Relaxed structures: Sn4GeS4Se6

In Sn4GeS4Se6, one Sn atom in 8 (site 4 of 4) was replaced by Al, Ga or Sb. All runs used one cell of 30 atoms, in which the atoms and the lattice relaxed.

Sn4GeS4Se6 (P1), relaxed in r2SCAN+D3(BJ):
30
Lattice="0.0001 7.4343 0.0005 2.0405 -0.0005 -8.6273 -11.4491 -1.8586 0.0953" pbc="T T T"
Sn -9.371 1.858 -8.5
Se -6.679 1.858 -8.494
Sn -9.371 5.575 -8.5
Se -6.679 5.575 -8.494
S -3.199 1.858 -6.956
S -3.199 5.575 -6.956
Sn -0.626 1.858 -6.895
Sn -0.626 5.575 -6.894
S -9.483 0 -6.719
S -9.483 3.717 -6.718
Se -6.027 0 -5.344
Se -6.027 3.717 -5.344
Sn -3.354 0 -5.157
Sn -3.354 3.717 -5.157
Se -0.669 0 -4.962
Se -0.669 3.717 -4.962
Se -8.782 1.858 -3.469
Se -8.782 5.575 -3.469
Sn -6.121 1.858 -3.381
Sn -6.121 5.575 -3.38
Se -3.448 1.858 -3.19
Se -3.448 5.575 -3.19
Se 0.117 1.859 -1.889
Se 0.117 5.576 -1.889
Ge -8.742 0 -1.666
Ge -8.742 3.717 -1.665
S -6.322 0 -1.591
S -6.322 3.717 -1.591
S -2.563 0 -0.041
S -2.563 3.717 -0.04

Sn4GeS4Se6 (P1), relaxed in rVV10:
30
Lattice="0.0007 7.6345 0.0019 2.2629 -0.0019 -8.5954 -11.5687 -1.9096 0.3616" pbc="T T T"
Sn -9.266 1.906 -8.192
Se -6.495 1.906 -8.189
Sn -9.266 5.723 -8.191
Se -6.495 5.723 -8.188
S -3.101 1.907 -6.882
S -3.101 5.724 -6.881
Sn -0.478 1.907 -6.821
Sn -0.478 5.724 -6.82
S -9.391 -0.003 -6.374
S -9.391 3.814 -6.373
Se -6.007 -0.001 -5.226
Se -6.007 3.816 -5.225
Sn -3.274 -0.002 -5.047
Sn -3.274 3.816 -5.046
Se -0.527 -0.002 -4.841
Se -0.526 3.815 -4.84
Se -8.823 1.907 -3.302
Se -8.822 5.724 -3.301
Sn -6.101 1.907 -3.198
Sn -6.1 5.725 -3.197
Se -3.368 1.907 -3.024
Se -3.367 5.724 -3.023
Se 0.102 1.909 -1.921
Se 0.102 5.726 -1.92
Ge -8.782 -0.001 -1.443
S -6.305 -0.001 -1.376
Ge -8.781 3.816 -1.442
S -6.305 3.816 -1.375
S -2.627 0 -0.026
S -2.627 3.817 -0.025

Sn4GeS4Se6 (P1), relaxed in HSE06+D3(BJ):
30
Lattice="0.0019 7.3476 0.0065 2.1204 -0.007 -8.3945 -11.2177 -1.8397 0.2521" pbc="T T T"
Sn -9.055 1.827 -8.101
Se -6.388 1.828 -8.096
Sn -9.054 5.501 -8.098
Se -6.387 5.501 -8.093
S -3.077 1.832 -6.757
S -3.076 5.506 -6.754
Sn -0.532 1.83 -6.693
Sn -0.531 5.504 -6.69
S -9.177 -0.01 -6.337
S -9.176 3.664 -6.334
Se -5.87 -0.004 -5.127
Se -5.87 3.67 -5.124
Sn -3.225 -0.006 -4.971
Sn -3.224 3.668 -4.968
Se -0.567 -0.007 -4.777
Se -0.566 3.667 -4.773
Se -8.572 1.832 -3.266
Se -8.571 5.506 -3.263
Sn -5.934 1.833 -3.17
Sn -5.933 5.507 -3.166
Se -3.288 1.831 -3.012
Se -3.287 5.505 -3.009
Se 0.124 1.837 -1.868
Se 0.125 5.511 -1.865
Ge -8.536 -0.003 -1.483
Ge -8.535 3.671 -1.48
S -6.134 -0.004 -1.397
S -6.133 3.67 -1.394
S -2.541 0.001 -0.058
S -2.54 3.674 -0.055

Al substituting for Sn (site 4 of 4) in Sn4GeS4Se6 (P1), 1 in 8, relaxed in r2SCAN+D3(BJ):
30
Lattice="0.0024 7.3011 -0.001 2.0199 0.0023 -8.6654 -11.4026 -1.8286 0.0796" pbc="T T T"
Sn -9.321 1.822 -8.557
Se -6.638 1.824 -8.552
Sn -9.331 5.476 -8.55
Se -6.642 5.476 -8.531
S -3.235 1.827 -7.008
S -3.216 5.476 -7.038
Sn -0.647 5.476 -6.955
Sn -0.662 1.828 -6.944
S -9.462 0 -6.76
S -9.455 3.647 -6.763
Se -6.051 -0.087 -5.301
Se -6.053 3.735 -5.302
Sn -3.406 -0.021 -5.216
Sn -3.41 3.674 -5.217
Se -0.704 -0.006 -4.991
Se -0.706 3.659 -4.99
Se -8.726 1.822 -3.506
Se -8.631 5.474 -3.507
Sn -6.076 1.824 -3.345
Al -6.095 5.474 -3.284
Se -3.418 1.827 -3.218
Se -3.546 5.476 -3.207
Se 0.133 1.819 -1.914
Se 0.13 5.481 -1.912
Ge -8.644 -0.025 -1.704
Ge -8.649 3.671 -1.706
S -6.254 -0.069 -1.637
S -6.256 3.716 -1.637
S -2.56 0.003 -0.065
S -2.554 3.646 -0.066

Al substituting for Sn (site 4 of 4) in Sn4GeS4Se6 (P1), 1 in 8, relaxed in rVV10:
30
Lattice="0.0072 7.5886 0.0051 2.3051 -0.0036 -8.4241 -11.5639 -1.908 0.4139" pbc="T T T"
Sn -9.173 1.88 -7.933
Se -6.394 1.876 -7.91
Sn -9.189 5.678 -7.928
Se -6.398 5.673 -7.903
S -3.089 1.897 -6.789
S -3.066 5.688 -6.809
Sn -0.463 1.895 -6.663
Sn -0.441 5.687 -6.67
S -9.348 -0.016 -6.109
S -9.338 3.778 -6.109
Se -6.033 -0.102 -5.102
Se -6.035 3.886 -5.094
Sn -3.316 -0.023 -4.97
Sn -3.322 3.813 -4.966
Se -0.556 -0.012 -4.691
Se -0.559 3.798 -4.686
Se -8.809 1.889 -3.194
Se -8.681 5.686 -3.198
Sn -6.087 1.884 -3.133
Se -3.372 1.893 -2.955
Al -6.101 5.674 -3.001
Se -3.523 5.687 -2.945
Se 0.15 1.893 -1.874
Se 0.151 5.696 -1.869
S -6.238 -0.088 -1.392
Ge -8.684 -0.027 -1.365
Ge -8.687 3.804 -1.364
S -6.238 3.855 -1.387
S -2.602 0.003 -0.039
S -2.589 3.792 -0.037

Al substituting for Sn (site 4 of 4) in Sn4GeS4Se6 (P1), 1 in 8, relaxed in HSE06+D3(BJ):
30
Lattice="0.0025 7.2409 0.0041 2.1392 -0.0037 -8.4135 -11.1388 -1.8137 0.2945" pbc="T T T"
Sn -8.954 1.801 -8.105
Se -6.287 1.8 -8.085
Sn -8.964 5.425 -8.098
Se -6.292 5.423 -8.062
S -3.073 1.81 -6.77
S -3.05 5.428 -6.8
Sn -0.515 1.808 -6.708
Sn -0.498 5.427 -6.716
S -9.082 -0.006 -6.317
S -9.073 3.612 -6.318
Se -5.843 -0.1 -5.043
Sn -3.222 -0.024 -5.002
Sn -3.227 3.642 -4.998
Se -5.846 3.713 -5.043
Se -0.561 -0.01 -4.782
Se -0.563 3.624 -4.778
Se -8.481 1.804 -3.25
Se -8.388 5.426 -3.244
Sn -5.86 1.807 -3.08
Se -3.228 1.807 -3.008
Al -5.883 5.426 -3.015
Se -3.358 5.428 -2.989
Se 0.137 1.806 -1.895
Se 0.135 5.434 -1.89
Ge -8.409 -0.026 -1.461
Ge -8.415 3.637 -1.457
S -6.028 -0.068 -1.396
S -6.03 3.68 -1.393
S -2.552 0.004 -0.069
S -2.545 3.618 -0.068

Ga substituting for Sn (site 4 of 4) in Sn4GeS4Se6 (P1), 1 in 8, relaxed in r2SCAN+D3(BJ):
30
Lattice="0.0061 7.3358 0.0029 2.036 -0.0013 -8.6725 -11.3483 -1.8429 0.1189" pbc="T T T"
Sn -9.264 1.822 -8.543
Se -6.577 1.823 -8.514
Sn -9.27 5.492 -8.535
Se -6.578 5.492 -8.499
S -3.203 1.832 -7.008
S -3.193 5.5 -7.026
Sn -0.622 5.499 -6.955
Sn -0.633 1.832 -6.948
S -9.389 -0.01 -6.745
S -9.382 3.655 -6.746
Se -6.016 -0.054 -5.298
Se -6.015 3.712 -5.295
Sn -3.372 -0.018 -5.215
Sn -3.374 3.68 -5.215
Se -0.673 -0.01 -5.003
Se -0.678 3.672 -5.001
Se -8.683 1.827 -3.458
Se -8.577 5.494 -3.456
Sn -6.032 1.827 -3.318
Se -3.373 1.83 -3.216
Ga -6.029 5.493 -3.191
Se -3.485 5.498 -3.212
Se 0.134 1.827 -1.919
Se 0.129 5.508 -1.917
Ge -8.604 -0.022 -1.654
Ge -8.601 3.677 -1.653
S -6.209 -0.04 -1.574
S -6.205 3.693 -1.572
S -2.567 0.002 -0.063
S -2.559 3.665 -0.063

Ga substituting for Sn (site 4 of 4) in Sn4GeS4Se6 (P1), 1 in 8, relaxed in rVV10 (doubtful: this method may have relaxed the cell to another structure than the given one):
30
Lattice="0.001 7.6166 0.0018 2.2991 -0.0017 -8.5072 -11.4996 -1.9056 0.4254" pbc="T T T"
Sn -9.147 1.901 -8.023
Sn -9.148 5.709 -8.009
Se -6.351 5.707 -7.965
Se -6.359 1.898 -7.926
S -3.051 1.894 -6.906
S -3.06 5.72 -6.906
Sn -0.448 1.902 -6.739
Sn -0.441 5.712 -6.747
S -9.3 0.006 -6.186
S -9.294 3.796 -6.188
Se -6.04 -0.008 -5.299
Se -6.047 3.809 -5.301
Sn -3.339 -0.001 -5.09
Sn -3.352 3.806 -5.104
Se -0.553 -0.014 -4.768
Se -0.594 3.82 -4.768
Se -8.783 1.904 -3.172
Sn -6.078 1.902 -3.245
Se -8.442 5.713 -3.193
Se -3.373 1.904 -3.064
Se -3.525 5.708 -3.065
Ga -5.972 5.712 -2.546
Se 0.146 1.889 -1.893
Se 0.14 5.728 -1.89
Ge -8.639 -0.013 -1.325
S -6.157 0.076 -1.274
S -6.158 3.73 -1.272
Ge -8.643 3.82 -1.328
S -2.593 0.001 -0.042
S -2.592 3.807 -0.046

Ga substituting for Sn (site 4 of 4) in Sn4GeS4Se6 (P1), 1 in 8, relaxed in HSE06+D3(BJ):
30
Lattice="0.0015 7.2641 0.0049 2.162 -0.005 -8.4257 -11.1004 -1.818 0.3378" pbc="T T T"
Sn -8.904 1.808 -8.078
Se -6.238 1.808 -8.057
Sn -8.91 5.441 -8.069
Se -6.238 5.44 -8.043
S -3.033 1.812 -6.767
S -3.023 5.447 -6.788
Sn -0.485 1.811 -6.71
Sn -0.476 5.443 -6.719
S -9.019 -0.005 -6.293
S -9.014 3.623 -6.293
Se -5.81 -0.064 -5.055
Se -5.814 3.686 -5.055
Sn -3.187 -0.017 -4.991
Sn -3.195 3.644 -4.993
Se -0.522 -0.013 -4.788
Se -0.534 3.635 -4.785
Se -8.457 1.811 -3.21
Se -8.345 5.444 -3.205
Sn -5.83 1.815 -3.072
Se -3.197 1.813 -3.006
Se -3.307 5.444 -2.998
Ga -5.828 5.446 -2.922
Se 0.131 1.81 -1.897
Se 0.122 5.454 -1.894
Ge -8.387 -0.019 -1.424
Ge -8.39 3.645 -1.424
S -6.001 -0.024 -1.34
S -6.001 3.653 -1.338
S -2.552 0.004 -0.06
S -2.548 3.629 -0.058

Sb substituting for Sn (site 4 of 4) in Sn4GeS4Se6 (P1), 1 in 8, relaxed in r2SCAN+D3(BJ):
30
Lattice="-0.0021 7.4465 -0.003 2.0424 0.0025 -8.6375 -11.4299 -1.8587 0.1056" pbc="T T T"
Sn -9.351 1.866 -8.508
Se -6.648 1.867 -8.485
Sn -9.352 5.59 -8.508
Se -6.66 5.592 -8.491
S -3.2 1.864 -6.967
S -3.198 5.586 -6.966
Sn -0.62 1.864 -6.912
Sn -0.622 5.588 -6.913
S -9.462 0.002 -6.723
S -9.464 3.733 -6.724
Se -6.025 0.027 -5.36
Se -6.027 3.699 -5.36
Sn -3.343 0.004 -5.17
Sn -3.342 3.725 -5.171
Se -0.665 0.003 -4.974
Se -0.664 3.729 -4.975
Se -8.758 1.862 -3.454
Sn -6.109 1.864 -3.366
Se -8.816 5.588 -3.45
Sb -6.124 5.588 -3.376
Se -3.439 1.866 -3.202
Se -3.395 5.589 -3.199
Se 0.119 1.853 -1.898
Se 0.115 5.59 -1.901
Ge -8.73 0.009 -1.643
S -6.294 0.033 -1.561
Ge -8.732 3.72 -1.645
S -6.298 3.698 -1.563
S -2.564 -0.002 -0.046
S -2.565 3.724 -0.047

Sb substituting for Sn (site 4 of 4) in Sn4GeS4Se6 (P1), 1 in 8, relaxed in rVV10:
30
Lattice="-0.0019 7.6436 -0.0068 2.2765 0.0072 -8.6158 -11.5338 -1.9082 0.3915" pbc="T T T"
Sn -9.224 1.919 -8.197
Se -6.442 1.919 -8.163
Sn -9.225 5.742 -8.2
Se -6.452 5.745 -8.183
S -3.091 1.915 -6.894
S -3.093 5.738 -6.895
Sn -0.464 5.738 -6.853
Sn -0.461 1.918 -6.849
S -9.345 0.008 -6.375
S -9.347 3.832 -6.378
Se -5.995 0.02 -5.231
Se -6 3.808 -5.234
Sn -3.249 0.007 -5.054
Sn -3.25 3.826 -5.063
Se -0.501 0.008 -4.862
Se -0.507 3.83 -4.866
Se -8.786 1.908 -3.276
Se -8.83 5.741 -3.281
Sn -6.075 1.915 -3.174
Sb -6.08 5.738 -3.185
Se -3.342 1.921 -3.032
Se -3.288 5.739 -3.025
Se 0.101 1.905 -1.936
Se 0.087 5.734 -1.943
Ge -8.754 0.008 -1.401
Ge -8.756 3.823 -1.411
S -6.251 0.026 -1.332
S -6.259 3.807 -1.336
S -2.635 -0.001 -0.031
S -2.634 3.819 -0.036

Sb substituting for Sn (site 4 of 4) in Sn4GeS4Se6 (P1), 1 in 8, relaxed in HSE06+D3(BJ):
30
Lattice="-0.0018 7.3536 0.0068 2.125 -0.0087 -8.4082 -11.2024 -1.8357 0.2635" pbc="T T T"
Sn -9.039 1.833 -8.11
Se -6.36 1.83 -8.097
Sn -9.038 5.51 -8.104
Se -6.371 5.511 -8.092
S -3.076 1.835 -6.763
S -3.076 5.509 -6.759
Sn -0.523 1.832 -6.708
Sn -0.526 5.509 -6.706
S -9.158 -0.008 -6.342
S -9.16 3.674 -6.338
Se -5.869 0.024 -5.141
Se -5.866 3.648 -5.139
Sn -3.214 -0.004 -4.98
Sn -3.21 3.67 -4.975
Se -0.562 -0.007 -4.787
Se -0.558 3.672 -4.783
Se -8.547 1.838 -3.257
Sn -5.921 1.836 -3.153
Se -8.61 5.515 -3.245
Sb -5.939 5.513 -3.163
Se -3.278 1.833 -3.02
Se -3.24 5.509 -3.011
Se 0.123 1.833 -1.878
Se 0.119 5.522 -1.876
Ge -8.528 0.007 -1.468
Ge -8.527 3.672 -1.464
S -6.112 0.026 -1.369
S -6.111 3.645 -1.365
S -2.543 0.002 -0.061
S -2.544 3.679 -0.057
